Computed properties of BaSrGa2H10 (Imm2)

This crystal was built from BaBF5 (Amm2) by replacing 50% of the Ba by Sr in an ordered pattern, then replacing B by Ga, then replacing F by H.

VASP relaxed the cell in r2SCAN, with PBE PAW potentials (H, Ga_d, Sr_sv, Ba_sv_GW), a 520 eV cutoff, Gaussian smearing of 0.02 eV. That geometry also served for the hybrid HSE06 (VASP). A copy was also relaxed with PBEsol (GPAW).

Computing times, on virtual CPUs of a shared Intel Xeon server
Method | k-points | One run
r2SCAN (VASP) | 6×6×6 | not given
r2SCAN (GPAW) | 6×6×6 | 3.4 min on 8 CPUs
PBEsol (GPAW) | 6×6×6 | 1.9 min on 2 CPUs
HSE06 (VASP) | 3×3×3 | not given
HSE06+BSE (VASP) | 4×4×4 | not given
One run is the wall time to compute the 14-atom cell from scratch, at fixed geometry with those k-points, plus any analysis of its bands, orbitals and charges, which differs between methods. The time of a method with +BSE in its name includes its semilocal bands and screening, but not the run whose gap it borrows.

An atom moved by 0.8 Å as the cell relaxed, so its bonds may not be those that it was built with. The cell's proportions changed by 87% as it relaxed.

data_BaSrGa2H10
_symmetry_space_group_name_H-M 'Imm2'
_symmetry_Int_Tables_number 44
_cell_length_a 4.726
_cell_length_b 10.21
_cell_length_c 7.519
_cell_angle_alpha 90
_cell_angle_beta 90
_cell_angle_gamma 90
loop_
_atom_site_label
_atom_site_fract_x
_atom_site_fract_y
_atom_site_fract_z
Ga1 0 0.2552 0.4132
H1 0 0 0.6648
H2 0.5 0 0.132
H3 0 0.1205 0.3033
H4 0 0.382 0.2941
H5 0.2206 0.2439 0.0267
Sr1 0 0 0.9959
Ba1 0.5 0 0.4894

Ga has 4 H at 1.57 to 1.60 Å.

Property | r2SCAN | HSE06 | PBEsol
Band gap (eV) | 3.44 | 4.05 | 2.52
Formation energy (eV/atom) | −0.302 | n/a | −0.221
Volume per atom (Å³) | 12.96 | n/a | 12.31
Harmonic-mean electron mass (m_e) | 0.359 | n/a | 0.306
Harmonic-mean hole mass (m_e) | 0.71 | n/a | 0.53

In r2SCAN the gap is indirect; the valence edge is mainly H s. Excitons were added by the Bethe-Salpeter equation (HSE06+BSE, in VASP), on r2SCAN bands moved rigidly to the gap of HSE06. The equation's k-mesh and limited bands can put its refractive index 5% off, or 10% near the absorption edge. HSE06's gap is often 1 to 3 eV too narrow in a wide-gap crystal, and about 1 eV in a thin film, which puts the excitons too low by as much, and an index up to 15% too high. In HSE06+BSE, the mean refractive index at 589 nm is 2.25.

At 0 K, the machine-learned potential SevenNet-l3i5 finds it unstable, with imaginary vibration at the zone centre (down to 202i cm⁻¹).